Relaxed structures: GeSe2

In GeSe2, a fraction x of the Se atoms was replaced by S. Every composition used one cell of 6 atoms with 4 of these sites, and the atoms and the lattice relaxed.

GeS2 (Ibam), relaxed in PBE+D3(BJ) (VASP) (doubtful):
{"group": "Ibam", "cell": {"a": 5.745, "b": 8.985, "c": 5.87}, "sites": [["Ge", "4b", 0, 0.5, 0.25], ["S", "8j", 0.2177, 0.3726, 0.5]]}
